Ta3NbS7Se (P3m1)

The starting structure is that of TaS2 (P6_3/mmc), with 1/4 of the Ta replaced by Nb and 1/8 of the S replaced by Se in one ordered arrangement.

How was it computed?
Structure relaxed by PBE+D3(BJ) in a DFT program.

Computing times, on virtual CPUs of a shared Intel Xeon (Granite Rapids) server
Method | k-points | One run
PBE+D3(BJ) | 11×11×1 | 52 s on 1 CPU
r2SCAN+SOC | 11×11×1 | 6.5 min on 2 CPUs
One run is the wall time to compute the 12-atom cell from scratch, at fixed geometry with those k-points, plus any analysis of its bands, orbitals and charges, which differs between methods.

The density of states is a broadened average over interpolated bands, and can be 20% or more from the value at the Fermi level itself. The orbitals' densities at the program's own Fermi level add up to more than the PBE+D3(BJ) density of states. Two such values in three are over 10% too low, and some by half. The formation energy's elemental references include the S8 molecule.

Where are the atoms?
data_Ta3NbS7Se
_symmetry_space_group_name_H-M 'P3m1'
_symmetry_Int_Tables_number 156
_cell_length_a 3.319
_cell_length_b 3.319
_cell_length_c 23.532
_cell_angle_alpha 90
_cell_angle_beta 90
_cell_angle_gamma 120
loop_
_atom_site_label
_atom_site_fract_x
_atom_site_fract_y
_atom_site_fract_z
S1 0.3333 0.6667 0.0577
S2 0 0 0.3048
S3 0.3333 0.6667 0.1901
S4 0.3333 0.6667 0.5619
S5 0 0 0.8089
S6 0 0 0.9414
S7 0.3333 0.6667 0.6944
Se1 0 0 0.4439
Nb1 0.6667 0.3333 0.6282
Ta1 0.6667 0.3333 0.1238
Ta2 0.6667 0.3333 0.3699
Ta3 0.6667 0.3333 0.8751

What does the calculation predict?
Formation energy (eV/atom): PBE+D3(BJ) gives −1.138
Volume per atom (Å³): PBE+D3(BJ) gives 18.71
Bulk modulus (GPa): PBE+D3(BJ) gives 55
Density of states within 0.4 eV of E_F (states/eV per atom): PBE+D3(BJ) gives 0.65
Shear modulus (GPa): PBE+D3(BJ) gives 38

It has no band gap in PBE+D3(BJ), and the states at the Fermi level are mainly Ta d and S p.